Trigonal Sn4S7O from first principles

This crystal was derived from SnS2 (Fd-3m) by replacing 12.5% of the S by O in an ordered pattern.

VASP relaxed the cell in r2SCAN, with PBE PAW potentials (O, S, Sn_d), a 520 eV cutoff, Gaussian smearing of 0.02 eV. A copy was also relaxed with the hybrid HSE06 (VASP) and PBEsol (VASP).

Computing times, on virtual CPUs of a shared Intel Xeon server
Method | k-points | One run
r2SCAN (VASP) | 4×4×4 | 3.7 min on 2 CPUs
PBEsol (VASP) | 4×4×4 | 3.1 min on 1 CPU
mTASK (VASP) | 4×4×4 | 29 min on 1 CPU
MN15 (VASP) | 2×2×2 | 8 min on 2 CPUs
HSE06 (VASP) | 3×3×3 | 8.4 min on 16 CPUs
One run is the wall time to compute the 12-atom cell from scratch, at fixed geometry with those k-points, plus any analysis of its bands, orbitals and charges, which differs between methods. Semilocal runs correct the energies, forces and stresses of HSE06 (VASP) for a coarse k-mesh, and a single run's time leaves them out.

The formation energy's elemental references include the S8 molecule. The HSE06 k-mesh is coarse, which can put its gap about 0.05 eV off.

The crystal is trigonal (R3m). Its primitive cell in POSCAR format:
Sn4S7O
1.0
0.1354 5.1931 5.1931
5.1931 0.1354 5.1931
5.1931 5.1931 0.1354
O S Sn
1 7 4
Direct
0.8393 0.8393 0.8393
0.3828 0.3828 0.3828
0.8787 0.3777 0.3777
0.3742 0.879 0.879
0.879 0.879 0.3742
0.3777 0.3777 0.8787
0.3777 0.8787 0.3777
0.879 0.3742 0.879
0.6282 0.6282 0.6282
0.1184 0.6324 0.6324
0.6324 0.6324 0.1184
0.6324 0.1184 0.6324

Property | Method and value
Band gap (eV) | r2SCAN gives 1.28, HSE06 gives 1.91, PBEsol gives 0.82
Formation energy (eV/atom) | r2SCAN gives −0.612, HSE06 gives −0.515, PBEsol gives −0.552
Volume per atom (Å³) | r2SCAN gives 22.43, HSE06 gives 22.30, PBEsol gives 21.99
Bulk modulus (GPa) | r2SCAN gives 51, PBEsol gives 47

In r2SCAN the gap is nearly direct; the valence edge is mainly S p; the conduction edge is mainly Sn s and S p. MN15 typically makes a semiconductor's gap 1.1 eV too wide. The hybrid MN15 in the program VASP disagrees on the band gap, giving 3.19 eV.

At 0 K, PBEsol finds no imaginary vibration at the zone centre. Its r2SCAN energy of mixing from SnS2 and SnO2 in the Fd-3m structure is +26 meV/atom.